Relaxed structures: MgGa11B3N3P12

A second Mg atom was put on Ga sites at different distances from the first, in Mg-doped Ga4BNP4. All runs used one cell of 30 atoms, in which the atoms and the lattice relaxed.

MgGa11B3N3P12 (Cm), relaxed in r2SCAN:
{"group": "Cm", "cell": {"a": 6.222, "b": 10.774, "c": 15.111, "beta": 97.9}, "sites": [["B", "2a", 0.0043, 0, 0.0056], ["B", "4b", 0.0006, 0.3342, 0.0056], ["Ga", "2a", 0.1033, 0.5, 0.8125], ["Ga", "2a", 0.1995, 0, 0.5929], ["Ga", "2a", 0.2987, 0.5, 0.3712], ["Ga", "4b", 0.1041, 0.1663, 0.8112], ["Ga", "4b", 0.1969, 0.3343, 0.5934], ["Ga", "4b", 0.2866, 0.1708, 0.3712], ["Ga", "4b", 0.4025, 0.3334, 0.2077], ["Mg", "2a", 0.4042, 0, 0.2125], ["N", "2a", 0.2727, 0.5, 0.2442], ["N", "4b", 0.2357, 0.1791, 0.2441], ["P", "2a", 0.052, 0.5, 0.6574], ["P", "2a", 0.1517, 0, 0.4382], ["P", "2a", 0.3484, 0, 0.045], ["P", "2a", 0.4573, 0.5, 0.8741], ["P", "4b", 0.0519, 0.1664, 0.6554], ["P", "4b", 0.1434, 0.3361, 0.4385], ["P", "4b", 0.349, 0.3334, 0.0471], ["P", "4b", 0.4582, 0.1675, 0.8741]]}

MgGa11B3N3P12 (Cm), relaxed in PBEsol:
{"group": "Cm", "cell": {"a": 6.195, "b": 10.728, "c": 15.099, "beta": 97.87}, "sites": [["B", "2a", 0.0042, 0, 0.0063], ["B", "4b", 0.0011, 0.334, 0.0063], ["Ga", "2a", 0.1033, 0.5, 0.8129], ["Ga", "2a", 0.1996, 0, 0.5925], ["Ga", "2a", 0.2988, 0.5, 0.3705], ["Ga", "4b", 0.1042, 0.1662, 0.8113], ["Ga", "4b", 0.1967, 0.3344, 0.5932], ["Ga", "4b", 0.2861, 0.1711, 0.3705], ["Ga", "4b", 0.4023, 0.3334, 0.2072], ["Mg", "2a", 0.4041, 0, 0.2122], ["N", "2a", 0.2723, 0.5, 0.2433], ["N", "4b", 0.2355, 0.179, 0.2433], ["P", "2a", 0.0521, 0.5, 0.6581], ["P", "2a", 0.1524, 0, 0.4382], ["P", "2a", 0.3483, 0, 0.0446], ["P", "2a", 0.4576, 0.5, 0.8752], ["P", "4b", 0.0522, 0.1664, 0.6559], ["P", "4b", 0.1431, 0.3364, 0.4386], ["P", "4b", 0.3489, 0.3334, 0.0466], ["P", "4b", 0.4586, 0.1677, 0.8752]]}

Mg2Ga10B3N3P12 (P1), close pair, spin-polarized, relaxed in r2SCAN:
30
Lattice="5.3638 -3.0708 0.0092 -5.3867 -3.1106 -0.0176 1.7505 -1.0439 -15.1628" pbc="T T T"
B -0.075 -4.151 -15.101
B 3.519 -4.124 -15.09
B 1.752 -1.055 -15.095
P 1.725 -5.186 -14.473
P -0.068 -2.078 -14.473
P 3.534 -2.069 -14.498
Ga 1.724 -5.137 -12.059
Ga -0.026 -2.103 -12.06
Mg 3.521 -2.077 -11.989
N 1.613 -3.18 -11.647
N -1.841 -2.961 -11.455
N 5.46 -3.169 -11.437
Mg 1.696 -3.135 -9.686
Ga -1.826 -3.037 -9.557
Ga 5.402 -3.121 -9.538
P -3.558 -4.139 -8.45
P -0.099 -4.169 -8.44
P 3.583 -4.07 -8.426
Ga -3.588 -4.123 -6.15
Ga -0.039 -4.136 -6.138
Ga 3.582 -4.105 -6.124
P -1.819 -5.16 -5.161
P 1.777 -5.132 -5.184
P 0.011 -2.064 -5.189
Ga 1.763 -5.151 -2.855
Ga -0.01 -2.065 -2.863
Ga 3.558 -2.051 -2.826
P -1.796 -3.089 -1.907
P 1.772 -3.093 -1.891
P 5.358 -3.073 -1.891

Mg2Ga10B3N3P12 (P1), close pair, spin-polarized, relaxed in PBEsol:
30
Lattice="5.3358 -3.0626 0.008 -5.3507 -3.0886 -0.0159 1.7453 -1.0399 -15.167" pbc="T T T"
B -0.063 -4.128 -15.093
B 3.505 -4.109 -15.083
B 1.744 -1.052 -15.09
P 1.724 -5.163 -14.483
P -0.062 -2.066 -14.483
P 3.519 -2.063 -14.508
Ga 1.726 -5.118 -12.074
Ga -0.022 -2.087 -12.074
Mg 3.514 -2.066 -11.997
N 1.615 -3.163 -11.68
N 5.437 -3.16 -11.45
N -1.822 -2.941 -11.467
Mg 1.684 -3.126 -9.717
Ga -1.807 -3.009 -9.565
Ga 5.385 -3.116 -9.549
P -0.094 -4.151 -8.438
P -3.523 -4.131 -8.449
P 3.557 -4.039 -8.425
Ga -3.557 -4.095 -6.156
Ga -0.034 -4.117 -6.14
Ga 3.569 -4.087 -6.129
P 1.773 -5.109 -5.174
P 0.015 -2.054 -5.182
P -1.804 -5.133 -5.147
Ga 1.76 -5.129 -2.852
Ga -0.006 -2.055 -2.863
Ga 3.54 -2.044 -2.82
P -1.782 -3.071 -1.888
P 1.762 -3.082 -1.874
P 5.328 -3.067 -1.875

Mg2Ga10B3N3P12 (Cm), far pair, spin-polarized, relaxed in r2SCAN:
{"group": "Cm", "cell": {"a": 6.171, "b": 10.747, "c": 15.354, "beta": 97.66}, "sites": [["B", "2a", 0.0054, 0, 0.0061], ["B", "4b", 0.001, 0.3347, 0.0067], ["Ga", "2a", 0.1055, 0.5, 0.8142], ["Ga", "2a", 0.2948, 0.5, 0.367], ["Ga", "4b", 0.1029, 0.1677, 0.8132], ["Ga", "4b", 0.1966, 0.3342, 0.5962], ["Ga", "4b", 0.2883, 0.1735, 0.3669], ["Ga", "4b", 0.4006, 0.3338, 0.2059], ["Mg", "2a", 0.1938, 0, 0.5821], ["Mg", "2a", 0.4021, 0, 0.2112], ["N", "2a", 0.2655, 0.5, 0.2417], ["N", "4b", 0.2366, 0.1818, 0.2422], ["P", "2a", 0.055, 0.5, 0.663], ["P", "2a", 0.1525, 0, 0.4257], ["P", "2a", 0.3482, 0, 0.0464], ["P", "2a", 0.4601, 0.5, 0.8771], ["P", "4b", 0.0528, 0.1675, 0.6614], ["P", "4b", 0.1461, 0.336, 0.4402], ["P", "4b", 0.3497, 0.3338, 0.0475], ["P", "4b", 0.4588, 0.1667, 0.8776]]}

Mg2Ga10B3N3P12 (Cm), far pair, spin-polarized, relaxed in PBEsol:
{"group": "Cm", "cell": {"a": 6.127, "b": 10.695, "c": 15.362, "beta": 97.59}, "sites": [["B", "2a", 0.4949, 0.5, 0.9932], ["B", "4b", 0.4983, 0.1656, 0.9924], ["Ga", "2a", 0.2064, 0, 0.6338], ["Ga", "2a", 0.3949, 0, 0.1853], ["Ga", "4b", 0.0994, 0.1659, 0.7947], ["Ga", "4b", 0.2112, 0.3251, 0.634], ["Ga", "4b", 0.3039, 0.1656, 0.4034], ["Ga", "4b", 0.3973, 0.3323, 0.1864], ["Mg", "2a", 0.0989, 0.5, 0.789], ["Mg", "2a", 0.3082, 0.5, 0.4209], ["N", "2a", 0.2354, 0, 0.7592], ["N", "4b", 0.2633, 0.318, 0.7588], ["P", "2a", 0.0394, 0, 0.1217], ["P", "2a", 0.1518, 0.5, 0.9538], ["P", "2a", 0.346, 0.5, 0.5762], ["P", "2a", 0.4491, 0, 0.3362], ["P", "4b", 0.0407, 0.3333, 0.121], ["P", "4b", 0.1502, 0.1661, 0.9528], ["P", "4b", 0.3532, 0.1636, 0.5591], ["P", "4b", 0.4452, 0.3342, 0.3377]]}
